Relaxed structures: BeTe

In BeTe, one Be atom in 27 was replaced by Ru, Pd or Pb. All runs used one cell of 54 atoms, in which the atoms and the lattice relaxed.

BeTe (F-43m), relaxed in r2SCAN50 (our DFT code):
{"group": "F-43m", "cell": {"a": 5.611}, "sites": [["Be", "4a", 0, 0, 0], ["Te", "4d", 0.25, 0.25, 0.75]]}

Ru substituting for Be in BeTe (F-43m), 1 in 27, spin-polarized, relaxed in r2SCAN (our DFT code):
{"group": "F-43m", "cell": {"a": 17.021}, "sites": [["Be", "16e", 0.1665, 0.1665, 0.3335], ["Be", "16e", 0.1666, 0.1666, 0.6666], ["Be", "24f", 0, 0, 0.3333], ["Be", "48h", 0.0003, 0.1676, 0.8324], ["Ru", "4a", 0, 0, 0], ["Te", "4d", 0.25, 0.25, 0.75], ["Te", "16e", 0.0833, 0.0833, 0.4167], ["Te", "16e", 0.0878, 0.0878, 0.0878], ["Te", "24g", 0.0835, 0.25, 0.25], ["Te", "48h", 0.0833, 0.0833, 0.7501]]}

Ru substituting for Be in BeTe (F-43m), 1 in 27, spin-polarized, relaxed in PBEsol (our DFT code) (doubtful):
{"group": "F-43m", "cell": {"a": 16.844}, "sites": [["Be", "16e", 0.1665, 0.1665, 0.6665], ["Be", "16e", 0.1666, 0.1666, 0.3334], ["Be", "24f", 0, 0, 0.3333], ["Be", "48h", 0.0006, 0.1674, 0.8326], ["Ru", "4a", 0, 0, 0], ["Te", "4d", 0.25, 0.25, 0.75], ["Te", "16e", 0.0833, 0.0833, 0.4167], ["Te", "16e", 0.087, 0.087, 0.087], ["Te", "24g", 0.0836, 0.25, 0.25], ["Te", "48h", 0.0832, 0.0832, 0.75]]}

Ru substituting for Be in BeTe (F-43m), 1 in 27, spin-polarized, relaxed in r2SCAN+rVV10 (our DFT code):
{"group": "F-43m", "cell": {"a": 16.958}, "sites": [["Be", "16e", 0.1665, 0.1665, 0.3335], ["Be", "16e", 0.1666, 0.1666, 0.6666], ["Be", "24f", 0, 0, 0.3333], ["Be", "48h", 0.0004, 0.1676, 0.8324], ["Ru", "4a", 0, 0, 0], ["Te", "4d", 0.25, 0.25, 0.75], ["Te", "16e", 0.0833, 0.0833, 0.4167], ["Te", "16e", 0.0878, 0.0878, 0.0878], ["Te", "24g", 0.0835, 0.25, 0.25], ["Te", "48h", 0.0832, 0.0832, 0.7501]]}

Pd substituting for Be in BeTe (F-43m), 1 in 27, spin-polarized, relaxed in r2SCAN (our DFT code):
{"group": "F-43m", "cell": {"a": 17.021}, "sites": [["Be", "16e", 0.1666, 0.1666, 0.3334], ["Be", "16e", 0.1666, 0.1666, 0.6666], ["Be", "24f", 0, 0, 0.3332], ["Be", "48h", 0.0002, 0.1674, 0.8326], ["Pd", "4a", 0, 0, 0], ["Te", "4d", 0.25, 0.25, 0.75], ["Te", "16e", 0.0833, 0.0833, 0.4167], ["Te", "16e", 0.0886, 0.0886, 0.0886], ["Te", "24g", 0.0835, 0.25, 0.25], ["Te", "48h", 0.0832, 0.0832, 0.7501]]}

Pd substituting for Be in BeTe (F-43m), 1 in 27, spin-polarized, relaxed in PBEsol (our DFT code) (doubtful):
{"group": "F-43m", "cell": {"a": 16.855}, "sites": [["Be", "16e", 0.1665, 0.1665, 0.3335], ["Be", "16e", 0.1666, 0.1666, 0.6666], ["Be", "24f", 0, 0, 0.3333], ["Be", "48h", 0.0002, 0.1673, 0.8327], ["Pd", "4a", 0, 0, 0], ["Te", "4d", 0.25, 0.25, 0.75], ["Te", "16e", 0.0833, 0.0833, 0.4167], ["Te", "16e", 0.0885, 0.0885, 0.0885], ["Te", "24g", 0.0835, 0.25, 0.25], ["Te", "48h", 0.0832, 0.0832, 0.7501]]}

Pd substituting for Be in BeTe (F-43m), 1 in 27, spin-polarized, relaxed in r2SCAN+rVV10 (our DFT code):
{"group": "F-43m", "cell": {"a": 16.958}, "sites": [["Be", "16e", 0.1666, 0.1666, 0.3334], ["Be", "16e", 0.1666, 0.1666, 0.6666], ["Be", "24f", 0, 0, 0.3333], ["Be", "48h", 0.0002, 0.1674, 0.8326], ["Pd", "4a", 0, 0, 0], ["Te", "4d", 0.25, 0.25, 0.75], ["Te", "16e", 0.0833, 0.0833, 0.4167], ["Te", "16e", 0.0886, 0.0886, 0.0886], ["Te", "24g", 0.0835, 0.25, 0.25], ["Te", "48h", 0.0832, 0.0832, 0.7501]]}

Pb substituting for Be in BeTe (F-43m), 1 in 27, relaxed in r2SCAN (our DFT code):
{"group": "F-43m", "cell": {"a": 17.163}, "sites": [["Be", "16e", 0.1665, 0.1665, 0.3335], ["Be", "16e", 0.1666, 0.1666, 0.6666], ["Be", "24f", 0, 0, 0.3333], ["Be", "48h", 0.0002, 0.1693, 0.8307], ["Pb", "4a", 0, 0, 0], ["Te", "4d", 0.25, 0.25, 0.75], ["Te", "16e", 0.0833, 0.0833, 0.4167], ["Te", "16e", 0.0986, 0.0986, 0.0986], ["Te", "24g", 0.0827, 0.25, 0.25], ["Te", "48h", 0.0833, 0.0833, 0.7501]]}

Pb substituting for Be in BeTe (F-43m), 1 in 27, relaxed in PBEsol (our DFT code):
{"group": "F-43m", "cell": {"a": 16.998}, "sites": [["Be", "16e", 0.1665, 0.1665, 0.3335], ["Be", "16e", 0.1666, 0.1666, 0.6666], ["Be", "24f", 0, 0, 0.3334], ["Be", "48h", 0.0007, 0.1692, 0.8308], ["Pb", "4a", 0, 0, 0], ["Te", "4d", 0.25, 0.25, 0.75], ["Te", "16e", 0.0833, 0.0833, 0.4167], ["Te", "16e", 0.099, 0.099, 0.099], ["Te", "24g", 0.0827, 0.25, 0.25], ["Te", "48h", 0.0833, 0.0833, 0.75]]}

Pb substituting for Be in BeTe (F-43m), 1 in 27, relaxed in r2SCAN+rVV10 (our DFT code):
{"group": "F-43m", "cell": {"a": 17.098}, "sites": [["Be", "16e", 0.1665, 0.1665, 0.3335], ["Be", "16e", 0.1666, 0.1666, 0.6666], ["Be", "24f", 0, 0, 0.3333], ["Be", "48h", 0.0004, 0.1692, 0.8308], ["Pb", "4a", 0, 0, 0], ["Te", "4d", 0.25, 0.25, 0.75], ["Te", "16e", 0.0833, 0.0833, 0.4167], ["Te", "16e", 0.0986, 0.0986, 0.0986], ["Te", "24g", 0.0827, 0.25, 0.25], ["Te", "48h", 0.0833, 0.0833, 0.7501]]}

Pb substituting for Be in BeTe (F-43m), 1 in 27, relaxed in HSE06 (VASP):
{"group": "F-43m", "cell": {"a": 17.078}, "sites": [["Be", "16e", 0.1665, 0.1665, 0.3335], ["Be", "16e", 0.1666, 0.1666, 0.6666], ["Be", "24f", 0, 0, 0.3334], ["Be", "48h", 0.0004, 0.1693, 0.8307], ["Pb", "4a", 0, 0, 0], ["Te", "4d", 0.25, 0.25, 0.75], ["Te", "16e", 0.0833, 0.0833, 0.4167], ["Te", "16e", 0.0988, 0.0988, 0.0988], ["Te", "24g", 0.0827, 0.25, 0.25], ["Te", "48h", 0.0833, 0.0833, 0.7501]]}

Pb substituting for Be in BeTe (F-43m), 1 in 27, relaxed in r2SCAN50 (our DFT code):
{"group": "F-43m", "cell": {"a": 17.019}, "sites": [["Be", "16e", 0.1665, 0.1665, 0.3335], ["Be", "16e", 0.1666, 0.1666, 0.6666], ["Be", "24f", 0, 0, 0.3334], ["Be", "48h", 0.0003, 0.1693, 0.8307], ["Pb", "4a", 0, 0, 0], ["Te", "4d", 0.25, 0.25, 0.75], ["Te", "16e", 0.0833, 0.0833, 0.4167], ["Te", "16e", 0.0985, 0.0985, 0.0985], ["Te", "24g", 0.0827, 0.25, 0.25], ["Te", "48h", 0.0833, 0.0833, 0.7501]]}
